Trigonal Mg4RhNiAuAg from first principles

This crystal was derived from Mg4RhAu2Ag (R-3m) by making a 3 + 3 superlattice of Au and Ni (0001) planes ({111} on the underlying cubic axes).

Method
Structure relaxed by r2SCAN in the program VASP. Relaxed separately: the machine-learned potential PET-OMat-S.

Computing times, on virtual CPUs of a shared Intel Xeon server
Method | k-points | One run
r2SCAN (VASP) | 8×8×2 | 4.3 min on 16 CPUs
PET-OMat-S | n/a | under 1 s on 1 CPU
One run is the wall time to compute the 24-atom cell from scratch, at fixed geometry with those k-points, plus any analysis of its bands, orbitals and charges, which differs between methods.

The properties listed below are for a state with no moment on Ni. The density of states is a broadened average over interpolated bands, and can be 20% or more from the value at the Fermi level itself.

Structure
The crystal is trigonal (P3m1). Its primitive cell in fractional coordinates:
a, b, c = 4.464, 4.464, 22.043 Å; α, β, γ = 90°, 90°, 60°
Mg 0 0 0.1288
Mg 0.3333 0.3333 0.7843
Mg 0.6667 0.6667 0.4544
Mg 0.6667 0.6667 0.2187
Mg 0 0 0.8775
Mg 0.3333 0.3333 0.5416
Mg 0.3333 0.3333 0.0419
Mg 0.6667 0.6667 0.6967
Mg 0 0 0.3725
Mg 0.3333 0.3333 0.2994
Mg 0.6667 0.6667 0.9624
Mg 0 0 0.6209
Rh 0 0 0.0028
Rh 0.3333 0.3333 0.6597
Rh 0.6667 0.6667 0.3371
Ag 0.3333 0.3333 0.176
Ag 0.6667 0.6667 0.83
Ag 0 0 0.497
Ni 0 0 0.2541
Ni 0.6667 0.6667 0.5783
Ni 0.3333 0.3333 0.4178
Au 0.3333 0.3333 0.9175
Au 0.6667 0.6667 0.0859
Au 0 0 0.7449

Properties
Formation energy (eV/atom): r2SCAN gives −0.353, PET-OMat-S gives −0.359
Volume per atom (Å³): r2SCAN gives 15.85, PET-OMat-S gives 16.36
Bulk modulus (GPa): PET-OMat-S gives 85
Density of states within 0.4 eV of E_F (states/eV per atom): r2SCAN gives 0.39

It has no band gap in r2SCAN.

Stability
At 0 K, PET-OMat-S finds no imaginary vibration at the zone centre.